Relaxed structures: Au3Cu

In Au3Cu, every Au atom was replaced by Rh, Ag or Pt. Each began in the structure of Au3Cu, and the atoms and the lattice relaxed within its symmetry.

Au3Cu (P4/mmm), relaxed in r2SCAN (our DFT code):
{"group": "P4/mmm", "cell": {"a": 2.917, "c": 7.536}, "sites": [["Au", "1b", 0, 0, 0.5], ["Au", "2h", 0.5, 0.5, 0.2242], ["Cu", "1a", 0, 0, 0]]}

Au3Cu (P4/mmm), relaxed in PBEsol (our DFT code):
{"group": "P4/mmm", "cell": {"a": 2.889, "c": 7.481}, "sites": [["Au", "1b", 0, 0, 0.5], ["Au", "2h", 0.5, 0.5, 0.2257], ["Cu", "1a", 0, 0, 0]]}

Au3Cu (P4/mmm), relaxed in rev-vdW-DF2 (VASP):
{"group": "P4/mmm", "cell": {"a": 2.92, "c": 7.547}, "sites": [["Au", "1b", 0, 0, 0.5], ["Au", "2h", 0.5, 0.5, 0.2258], ["Cu", "1a", 0, 0, 0]]}

Au3Cu (P4/mmm), relaxed in TPSS (VASP):
{"group": "P4/mmm", "cell": {"a": 2.918, "c": 7.512}, "sites": [["Au", "1b", 0, 0, 0.5], ["Au", "2h", 0.5, 0.5, 0.2256], ["Cu", "1a", 0, 0, 0]]}

Rh3Cu (P4/mmm), relaxed in rev-vdW-DF2 (VASP):
{"group": "P4/mmm", "cell": {"a": 2.695, "c": 7.341}, "sites": [["Cu", "1a", 0, 0, 0], ["Rh", "1b", 0, 0, 0.5], ["Rh", "2h", 0.5, 0.5, 0.2473]]}

Rh3Cu (P4/mmm), relaxed in TPSS (VASP):
{"group": "P4/mmm", "cell": {"a": 2.695, "c": 7.313}, "sites": [["Cu", "1a", 0, 0, 0], ["Rh", "1b", 0, 0, 0.5], ["Rh", "2h", 0.5, 0.5, 0.2465]]}

Ag3Cu (P4/mmm), relaxed in r2SCAN (our DFT code):
{"group": "P4/mmm", "cell": {"a": 2.877, "c": 7.649}, "sites": [["Ag", "1b", 0, 0, 0.5], ["Ag", "2h", 0.5, 0.5, 0.2283], ["Cu", "1a", 0, 0, 0]]}

Ag3Cu (P4/mmm), relaxed in PBEsol (our DFT code):
{"group": "P4/mmm", "cell": {"a": 2.851, "c": 7.55}, "sites": [["Ag", "1b", 0, 0, 0.5], ["Ag", "2h", 0.5, 0.5, 0.2294], ["Cu", "1a", 0, 0, 0]]}

Ag3Cu (P4/mmm), relaxed in rev-vdW-DF2 (VASP):
{"group": "P4/mmm", "cell": {"a": 2.879, "c": 7.646}, "sites": [["Ag", "1b", 0, 0, 0.5], ["Ag", "2h", 0.5, 0.5, 0.2299], ["Cu", "1a", 0, 0, 0]]}

Ag3Cu (P4/mmm), relaxed in TPSS (VASP):
{"group": "P4/mmm", "cell": {"a": 2.87, "c": 7.62}, "sites": [["Ag", "1b", 0, 0, 0.5], ["Ag", "2h", 0.5, 0.5, 0.2297], ["Cu", "1a", 0, 0, 0]]}

Pt3Cu (P4/mmm), relaxed in r2SCAN (our DFT code):
{"group": "P4/mmm", "cell": {"a": 2.747, "c": 7.622}, "sites": [["Cu", "1a", 0, 0, 0], ["Pt", "1b", 0, 0, 0.5], ["Pt", "2h", 0.5, 0.5, 0.235]]}

Pt3Cu (P4/mmm), relaxed in rev-vdW-DF2 (VASP):
{"group": "P4/mmm", "cell": {"a": 2.756, "c": 7.646}, "sites": [["Cu", "1a", 0, 0, 0], ["Pt", "1b", 0, 0, 0.5], ["Pt", "2h", 0.5, 0.5, 0.2357]]}

Pt3Cu (P4/mmm), relaxed in TPSS (VASP):
{"group": "P4/mmm", "cell": {"a": 2.754, "c": 7.613}, "sites": [["Cu", "1a", 0, 0, 0], ["Pt", "1b", 0, 0, 0.5], ["Pt", "2h", 0.5, 0.5, 0.2353]]}

Pt3Cu (P4/mmm), held on the lattice of Au3Cu, relaxed in r2SCAN (our DFT code):
{"group": "P4/mmm", "cell": {"a": 2.917, "c": 7.532}, "sites": [["Cu", "1a", 0, 0, 0], ["Pt", "1b", 0, 0, 0.5], ["Pt", "2h", 0.5, 0.5, 0.2374]]}

Pt3Cu (P4/mmm), held on the lattice of Au3Cu, relaxed in PBEsol (our DFT code):
{"group": "P4/mmm", "cell": {"a": 2.889, "c": 7.483}, "sites": [["Cu", "1a", 0, 0, 0], ["Pt", "1b", 0, 0, 0.5], ["Pt", "2h", 0.5, 0.5, 0.2377]]}

Pt3Cu (P4/mmm), held on the lattice of Au3Cu, relaxed in rev-vdW-DF2 (VASP):
{"group": "P4/mmm", "cell": {"a": 2.92, "c": 7.547}, "sites": [["Cu", "1a", 0, 0, 0], ["Pt", "1b", 0, 0, 0.5], ["Pt", "2h", 0.5, 0.5, 0.2382]]}

Pt3Cu (P4/mmm), held on the lattice of Au3Cu, relaxed in TPSS (VASP):
{"group": "P4/mmm", "cell": {"a": 2.917, "c": 7.513}, "sites": [["Cu", "1a", 0, 0, 0], ["Pt", "1b", 0, 0, 0.5], ["Pt", "2h", 0.5, 0.5, 0.2373]]}
